Monoclinic AgHgBiS3 from first principles

AgHgBiS3 was built from AgHgAsS3 (Cc) by replacing As by Bi.

The geometry is from r2SCAN (VASP, 450 eV cutoff) under symmetry constraints. Single-point runs followed with the hybrid HSE06@PBE (GPAW). Values from PBEsol (VASP) follow a separate relaxation.

Computing times, on virtual CPUs of a shared Intel Xeon server
Method | k-points | One run
r2SCAN (VASP) | 5×5×4 | not given
r2SCAN (GPAW) | 5×5×4 | 16 min on 8 CPUs
PBEsol (VASP) | 5×5×4 | not given
mBJ (VASP) | 5×5×4 | not given
HSE06@PBE (GPAW) | 3×3×2 | 3.9 min on 4 CPUs
One run is the wall time to compute the 12-atom cell from scratch, at fixed geometry with those k-points, plus any analysis of its bands, orbitals and charges, which differs between methods.

Spin-orbit coupling is left out of the properties listed below, though the crystal holds Bi and Hg. The formation energy's elemental references include the S8 molecule.

The crystal is monoclinic (Cc). Its primitive cell in extended XYZ format, in Å:
12
Lattice="-6.8774 -0.0787 -0.121 3.2122 -6.0816 -0.121 1.9054 3.2026 6.9558" pbc="T T T"
S 4.015 -1.718 6.655
S -4.378 1.108 3.178
S 2.267 -3.188 3.501
S -0.952 -1.197 2.799
S 0.355 0.194 6.277
S -4.836 -1.13 0.023
Bi -2.076 0.296 5.165
Bi 0.298 -3.285 1.687
Ag 4.598 -3.647 5.126
Ag -6.351 0.7 1.648
Hg 1.321 -1.626 5.055
Hg -3.012 -1.216 1.577

At 0 K, the machine-learned potential PET-OMAD-S finds no imaginary vibration in a supercell of 48 atoms.

Property | r2SCAN | HSE06@PBE | PBEsol
Band gap (eV) | 1.44 | 2.02 | 0.93
Formation energy (eV/atom) | −0.268 | n/a | −0.213
Volume per atom (Å³) | 23.95 | n/a | 22.50
Harmonic-mean electron mass (m_e) | 0.638 | n/a | 0.406
Harmonic-mean hole mass (m_e) | 0.81 | n/a | 0.57

In r2SCAN the gap is indirect; the valence edge is mainly S p and Ag d. mBJ in the program VASP disagrees on the harmonic-mean hole mass, giving 1.04 m_e.